Relaxed structures: Hf2Zr3CrN6

In Hf2Zr3CrN6, one Hf atom in 6 was replaced by V or Mo. All runs used one cell of 36 atoms, in which the atoms and the lattice relaxed.

Hf2Zr3CrN6 (P-3m1), spin-polarized, relaxed in r2SCAN:
{"group": "P-3m1", "cell": {"a": 3.193, "c": 15.447}, "sites": [["Cr", "1b", 0, 0, 0.5], ["Hf", "2d", "1/3", "2/3", 0.3454], ["N", "2c", 0, 0, 0.2645], ["N", "2d", "1/3", "2/3", 0.0858], ["N", "2d", "1/3", "2/3", 0.5724], ["Zr", "1a", 0, 0, 0], ["Zr", "2d", "1/3", "2/3", 0.8271]]}

Hf2Zr3CrN6 (P-3m1), spin-polarized, relaxed in HSE06:
{"group": "P-3m1", "cell": {"a": 3.18, "c": 15.448}, "sites": [["Cr", "1b", 0, 0, 0.5], ["Hf", "2d", "1/3", "2/3", 0.6577], ["N", "2c", 0, 0, 0.2626], ["N", "2d", "1/3", "2/3", 0.4273], ["N", "2d", "1/3", "2/3", 0.9151], ["Zr", "1a", 0, 0, 0], ["Zr", "2d", "1/3", "2/3", 0.1723]]}

V substituting for Hf in Hf2Zr3CrN6 (P-3m1), 1 in 6, spin-polarized, relaxed in r2SCAN:
{"group": "P31m", "cell": {"a": 5.507, "c": 15.464}, "sites": [["Cr", "3c", 0, 0.6716, 0.5012], ["Hf", "2b", "1/3", "2/3", 0.6532], ["Hf", "3c", 0, 0.3328, 0.3451], ["N", "1a", 0, 0, 0.4281], ["N", "1a", 0, 0, 0.9127], ["N", "2b", "1/3", "2/3", 0.4277], ["N", "2b", "1/3", "2/3", 0.9112], ["N", "3c", 0, 0.3279, 0.5739], ["N", "3c", 0, 0.334, 0.0855], ["N", "3c", 0, 0.6607, 0.7366], ["N", "3c", 0, 0.6664, 0.2639], ["V", "1a", 0, 0, 0.6637], ["Zr", "1a", 0, 0, 0.1732], ["Zr", "2b", "1/3", "2/3", 0.1728], ["Zr", "3c", 0, 0.3278, 0.826], ["Zr", "3c", 0, 0.6688, 0.9985]]}

V substituting for Hf in Hf2Zr3CrN6 (P-3m1), 1 in 6, spin-polarized, relaxed in PBEsol:
{"group": "P31m", "cell": {"a": 5.48, "c": 15.167}, "sites": [["Cr", "3c", 0, 0.6754, 0.4999], ["Hf", "2b", "1/3", "2/3", 0.6474], ["Hf", "3c", 0, 0.3334, 0.3503], ["N", "1a", 0, 0, 0.4316], ["N", "1a", 0, 0, 0.9097], ["N", "2b", "1/3", "2/3", 0.432], ["N", "2b", "1/3", "2/3", 0.911], ["N", "3c", 0, 0.3197, 0.5731], ["N", "3c", 0, 0.3333, 0.086], ["N", "3c", 0, 0.6628, 0.734], ["N", "3c", 0, 0.6667, 0.2651], ["V", "1a", 0, 0, 0.6703], ["Zr", "1a", 0, 0, 0.1724], ["Zr", "2b", "1/3", "2/3", 0.1725], ["Zr", "3c", 0, 0.3327, 0.8218], ["Zr", "3c", 0, 0.6671, 0.9999]]}

V substituting for Hf in Hf2Zr3CrN6 (P-3m1), 1 in 6, spin-polarized, relaxed in HSE06:
{"group": "P31m", "cell": {"a": 5.487, "c": 15.457}, "sites": [["Cr", "3c", 0, 0.3296, 0.4988], ["Hf", "2b", "1/3", "2/3", 0.3441], ["Hf", "3c", 0, 0.667, 0.6573], ["N", "1a", 0, 0, 0.0858], ["N", "1a", 0, 0, 0.5724], ["N", "2b", "1/3", "2/3", 0.088], ["N", "2b", "1/3", "2/3", 0.5726], ["N", "3c", 0, 0.334, 0.7377], ["N", "3c", 0, 0.3391, 0.2616], ["N", "3c", 0, 0.6656, 0.9151], ["N", "3c", 0, 0.6688, 0.4263], ["V", "1a", 0, 0, 0.3374], ["Zr", "1a", 0, 0, 0.827], ["Zr", "2b", "1/3", "2/3", 0.8278], ["Zr", "3c", 0, 0.3301, 0.0016], ["Zr", "3c", 0, 0.6742, 0.1724]]}

Mo substituting for Hf in Hf2Zr3CrN6 (P-3m1), 1 in 6, spin-polarized, relaxed in r2SCAN:
{"group": "P31m", "cell": {"a": 5.522, "c": 15.414}, "sites": [["Cr", "3c", 0, 0.3244, 0.5004], ["Hf", "2b", "1/3", "2/3", 0.6512], ["Hf", "3c", 0, 0.668, 0.3455], ["Mo", "1a", 0, 0, 0.6726], ["N", "1a", 0, 0, 0.429], ["N", "1a", 0, 0, 0.9114], ["N", "2b", "1/3", "2/3", 0.4282], ["N", "2b", "1/3", "2/3", 0.91], ["N", "3c", 0, 0.3333, 0.2636], ["N", "3c", 0, 0.3541, 0.7379], ["N", "3c", 0, 0.6657, 0.0859], ["N", "3c", 0, 0.6722, 0.5741], ["Zr", "1a", 0, 0, 0.172], ["Zr", "2b", "1/3", "2/3", 0.172], ["Zr", "3c", 0, 0.3306, 0.9997], ["Zr", "3c", 0, 0.6747, 0.8237]]}

Mo substituting for Hf in Hf2Zr3CrN6 (P-3m1), 1 in 6, spin-polarized, relaxed in PBEsol:
{"group": "P31m", "cell": {"a": 5.495, "c": 15.154}, "sites": [["Cr", "3c", 0, 0.3254, 0.502], ["Hf", "2b", "1/3", "2/3", 0.3533], ["Hf", "3c", 0, 0.6657, 0.6499], ["Mo", "1a", 0, 0, 0.3297], ["N", "1a", 0, 0, 0.0896], ["N", "1a", 0, 0, 0.5686], ["N", "2b", "1/3", "2/3", 0.0899], ["N", "2b", "1/3", "2/3", 0.5678], ["N", "3c", 0, 0.3331, 0.7353], ["N", "3c", 0, 0.3494, 0.264], ["N", "3c", 0, 0.6663, 0.9134], ["N", "3c", 0, 0.6796, 0.4273], ["Zr", "1a", 0, 0, 0.8275], ["Zr", "2b", "1/3", "2/3", 0.8277], ["Zr", "3c", 0, 0.3323, 0.9994], ["Zr", "3c", 0, 0.6709, 0.1779]]}

Mo substituting for Hf in Hf2Zr3CrN6 (P-3m1), 1 in 6, spin-polarized, relaxed in HSE06:
{"group": "P31m", "cell": {"a": 5.491, "c": 15.449}, "sites": [["Cr", "3c", 0, 0.6727, 0.5009], ["Hf", "2b", "1/3", "2/3", 0.6554], ["Hf", "3c", 0, 0.3322, 0.342], ["Mo", "1a", 0, 0, 0.6706], ["N", "1a", 0, 0, 0.4291], ["N", "1a", 0, 0, 0.9114], ["N", "2b", "1/3", "2/3", 0.4279], ["N", "2b", "1/3", "2/3", 0.9105], ["N", "3c", 0, 0.333, 0.5739], ["N", "3c", 0, 0.3344, 0.0857], ["N", "3c", 0, 0.6455, 0.7399], ["N", "3c", 0, 0.6661, 0.2613], ["Zr", "1a", 0, 0, 0.173], ["Zr", "2b", "1/3", "2/3", 0.1715], ["Zr", "3c", 0, 0.3236, 0.8259], ["Zr", "3c", 0, 0.673, 0.9988]]}
